Relaxed structures: Ga3Al5P5Sb3

In Ga3Al5P5Sb3, one Al atom in 10 (site 2 of 5) was replaced by B or Si. All runs used one cell of 32 atoms, in which the atoms and the lattice relaxed.

Ga3Al5P5Sb3 (Pmm2), relaxed in r2SCAN:
{"group": "Pmm2", "cell": {"a": 4.048, "b": 4.05, "c": 22.903}, "sites": [["Al", "1a", 0, 0, 0.259], ["Al", "1d", 0.5, 0.5, 0.1156], ["Al", "1d", 0.5, 0.5, 0.374], ["Al", "1d", 0.5, 0.5, 0.6303], ["Al", "1d", 0.5, 0.5, 0.8586], ["Ga", "1a", 0, 0, 0.0009], ["Ga", "1a", 0, 0, 0.5163], ["Ga", "1a", 0, 0, 0.7441], ["P", "1b", 0, 0.5, 0.6869], ["P", "1c", 0.5, 0, 0.0587], ["P", "1c", 0.5, 0, 0.3166], ["P", "1c", 0.5, 0, 0.5738], ["P", "1c", 0.5, 0, 0.8017], ["Sb", "1b", 0, 0.5, 0.1874], ["Sb", "1b", 0, 0.5, 0.4458], ["Sb", "1b", 0, 0.5, 0.9304]]}

Ga3Al5P5Sb3 (Pmm2), relaxed in PBEsol:
{"group": "Pmm2", "cell": {"a": 4.037, "b": 4.042, "c": 22.825}, "sites": [["Al", "1a", 0, 0, 0.2591], ["Al", "1d", 0.5, 0.5, 0.1154], ["Al", "1d", 0.5, 0.5, 0.3741], ["Al", "1d", 0.5, 0.5, 0.6303], ["Al", "1d", 0.5, 0.5, 0.8584], ["Ga", "1a", 0, 0, 0.0009], ["Ga", "1a", 0, 0, 0.5166], ["Ga", "1a", 0, 0, 0.744], ["P", "1b", 0, 0.5, 0.687], ["P", "1c", 0.5, 0, 0.0585], ["P", "1c", 0.5, 0, 0.3167], ["P", "1c", 0.5, 0, 0.5738], ["P", "1c", 0.5, 0, 0.8015], ["Sb", "1b", 0, 0.5, 0.1874], ["Sb", "1b", 0, 0.5, 0.446], ["Sb", "1b", 0, 0.5, 0.9303]]}

Ga3Al5P5Sb3 (Pmm2), relaxed in r2SCAN+rVV10:
{"group": "Pmm2", "cell": {"a": 4.037, "b": 4.04, "c": 22.839}, "sites": [["Al", "1a", 0, 0, 0.259], ["Al", "1d", 0.5, 0.5, 0.1155], ["Al", "1d", 0.5, 0.5, 0.3741], ["Al", "1d", 0.5, 0.5, 0.6303], ["Al", "1d", 0.5, 0.5, 0.8586], ["Ga", "1a", 0, 0, 0.0009], ["Ga", "1a", 0, 0, 0.5164], ["Ga", "1a", 0, 0, 0.744], ["P", "1b", 0, 0.5, 0.6869], ["P", "1c", 0.5, 0, 0.0585], ["P", "1c", 0.5, 0, 0.3167], ["P", "1c", 0.5, 0, 0.5738], ["P", "1c", 0.5, 0, 0.8017], ["Sb", "1b", 0, 0.5, 0.1873], ["Sb", "1b", 0, 0.5, 0.4459], ["Sb", "1b", 0, 0.5, 0.9304]]}

B substituting for Al (site 2 of 5) in Ga3Al5P5Sb3 (Pmm2), 1 in 10, relaxed in r2SCAN:
32
Lattice="-4.0008 4.0184 0 -4.0008 -4.0184 0 4.0008 0 22.662" pbc="T T T"
Ga -4.001 0 0.095
Ga 0 0 0.167
P -5.96 0 1.466
P -2.042 0 1.466
Al -2 -2.009 2.779
Al -2 2.009 2.779
Sb -4.001 -2.196 4.449
Sb -4.001 2.196 4.449
Al -4.001 0 5.868
B 0 0 5.869
P -6.242 0 6.992
P -1.76 0 6.992
Al -2 -2.009 8.305
Al -2 2.009 8.305
Sb -4.001 -1.946 9.966
Sb -4.001 1.946 9.966
Ga 0 0 11.532
Ga -4.001 0 11.649
P -1.977 0 12.92
P 1.977 0 12.92
Al -2 -2.009 14.225
Al -2 2.009 14.225
P 0 -2.016 15.542
P 0 2.016 15.542
Ga -4.001 0 16.867
Ga 0 0 16.852
P -1.994 0 18.195
P 1.994 0 18.195
Al -2 -2.009 19.507
Al -2 2.009 19.507
Sb 0 -2.028 21.169
Sb 0 2.028 21.169

B substituting for Al (site 2 of 5) in Ga3Al5P5Sb3 (Pmm2), 1 in 10, relaxed in PBEsol:
32
Lattice="-3.9888 4.0096 0 -3.9888 -4.0096 0 3.9888 0 22.5747" pbc="T T T"
Ga -3.989 0 0.092
Ga 0 0 0.185
P -5.937 0 1.465
P -2.041 0 1.465
Al -1.994 -2.005 2.775
Al -1.994 2.005 2.775
Sb -3.989 -2.199 4.444
Sb -3.989 2.199 4.444
Al -3.989 0 5.86
B 0 0 5.85
P -6.242 0 6.956
P -1.736 0 6.956
Al -1.994 -2.005 8.261
Al -1.994 2.005 8.261
Sb -3.989 -1.927 9.922
Sb -3.989 1.927 9.922
Ga 0 0 11.467
Ga -3.989 0 11.62
P -1.962 0 12.864
P 1.962 0 12.864
Al -1.994 -2.005 14.167
Al -1.994 2.005 14.167
P 0 -2.015 15.482
P 0 2.015 15.482
Ga -3.989 0 16.804
Ga 0 0 16.781
P -1.986 0 18.121
P 1.986 0 18.121
Al -1.994 -2.005 19.43
Al -1.994 2.005 19.43
Sb 0 -2.032 21.092
Sb 0 2.032 21.092

B substituting for Al (site 2 of 5) in Ga3Al5P5Sb3 (Pmm2), 1 in 10, relaxed in r2SCAN+rVV10:
32
Lattice="-3.9899 4.0085 0 -3.9899 -4.0085 0 3.9899 0 22.5988" pbc="T T T"
Ga -3.99 0 0.09
Ga 0 0 0.17
P -5.942 0 1.46
P -2.038 0 1.46
Al -1.995 -2.004 2.77
Al -1.995 2.004 2.77
Sb -3.99 -2.19 4.436
Sb -3.99 2.19 4.436
Al -3.99 0 5.855
B 0 0 5.853
P -6.226 0 6.973
P -1.753 0 6.973
Al -1.995 -2.004 8.283
Al -1.995 2.004 8.283
Sb -3.99 -1.938 9.941
Sb -3.99 1.938 9.941
Ga 0 0 11.496
Ga -3.99 0 11.622
P -1.969 0 12.883
P 1.969 0 12.883
Al -1.995 -2.004 14.185
Al -1.995 2.004 14.185
P 0 -2.012 15.499
P 0 2.012 15.499
Ga -3.99 0 16.821
Ga 0 0 16.803
P -1.988 0 18.143
P 1.988 0 18.143
Al -1.995 -2.004 19.452
Al -1.995 2.004 19.452
Sb 0 -2.027 21.11
Sb 0 2.027 21.11

Si substituting for Al (site 2 of 5) in Ga3Al5P5Sb3 (Pmm2), 1 in 10, relaxed in r2SCAN:
32
Lattice="-4.078 4.0347 0 -4.078 -4.0347 0 4.078 0 22.7114" pbc="T T T"
Ga -4.078 0 0.037
Ga 0 0 0.067
P -6.098 0 1.371
P -2.058 0 1.371
Al -2.039 -2.017 2.655
Al -2.039 2.017 2.655
Sb -4.078 -2.032 4.309
Sb -4.078 2.032 4.309
Si 0 0 5.916
Al -4.078 0 5.968
P -6.163 0 7.132
P -1.993 0 7.132
Al -2.039 -2.017 8.456
Al -2.039 2.017 8.456
Sb -4.078 -1.999 10.077
Sb -4.078 1.999 10.077
Ga -4.078 0 11.726
Ga 0 0 11.695
P -2.033 0 13.002
P 2.033 0 13.002
Al -2.039 -2.017 14.301
Al -2.039 2.017 14.301
P 0 -2.018 15.581
P 0 2.018 15.581
Ga -4.078 0 16.898
Ga 0 0 16.894
P -2.036 0 18.204
P 2.036 0 18.204
Al -2.039 -2.017 19.504
Al -2.039 2.017 19.504
Sb 0 -2.025 21.142
Sb 0 2.025 21.142

Si substituting for Al (site 2 of 5) in Ga3Al5P5Sb3 (Pmm2), 1 in 10, relaxed in PBEsol:
32
Lattice="-4.068 4.0261 0 -4.068 -4.0261 0 4.068 0 22.6231" pbc="T T T"
Ga -4.068 0 0.038
Ga 0 0 0.072
P -6.082 0 1.362
P -2.054 0 1.362
Al -2.034 -2.013 2.643
Al -2.034 2.013 2.643
Sb -4.068 -2.019 4.296
Sb -4.068 2.019 4.296
Si 0 0 5.883
Al -4.068 0 5.967
P -6.164 0 7.103
P -1.972 0 7.103
Al -2.034 -2.013 8.42
Al -2.034 2.013 8.42
Sb -4.068 -1.988 10.041
Sb -4.068 1.988 10.041
Ga 0 0 11.647
Ga -4.068 0 11.693
P -2.025 0 12.951
P 2.025 0 12.951
Al -2.034 -2.013 14.246
Al -2.034 2.013 14.246
P 0 -2.015 15.521
P 0 2.015 15.521
Ga -4.068 0 16.832
Ga 0 0 16.826
P -2.031 0 18.126
P 2.031 0 18.126
Al -2.034 -2.013 19.424
Al -2.034 2.013 19.424
Sb 0 -2.022 21.06
Sb 0 2.022 21.06

Si substituting for Al (site 2 of 5) in Ga3Al5P5Sb3 (Pmm2), 1 in 10, relaxed in r2SCAN+rVV10:
32
Lattice="-4.0675 4.024 0 -4.0675 -4.024 0 4.0675 0 22.6407" pbc="T T T"
Ga -4.067 0 0.036
Ga 0 0 0.069
P -6.081 0 1.364
P -2.053 0 1.364
Al -2.034 -2.012 2.645
Al -2.034 2.012 2.645
Sb -4.067 -2.025 4.296
Sb -4.067 2.025 4.296
Si 0 0 5.897
Al -4.067 0 5.953
P -6.149 0 7.109
P -1.986 0 7.109
Al -2.034 -2.012 8.43
Al -2.034 2.012 8.43
Sb -4.067 -1.992 10.048
Sb -4.067 1.992 10.048
Ga -4.067 0 11.693
Ga 0 0 11.66
P -2.027 0 12.961
P 2.027 0 12.961
Al -2.034 -2.012 14.257
Al -2.034 2.012 14.257
P 0 -2.013 15.533
P 0 2.013 15.533
Ga -4.067 0 16.846
Ga 0 0 16.841
P -2.031 0 18.145
P 2.031 0 18.145
Al -2.034 -2.012 19.442
Al -2.034 2.012 19.442
Sb 0 -2.021 21.077
Sb 0 2.021 21.077
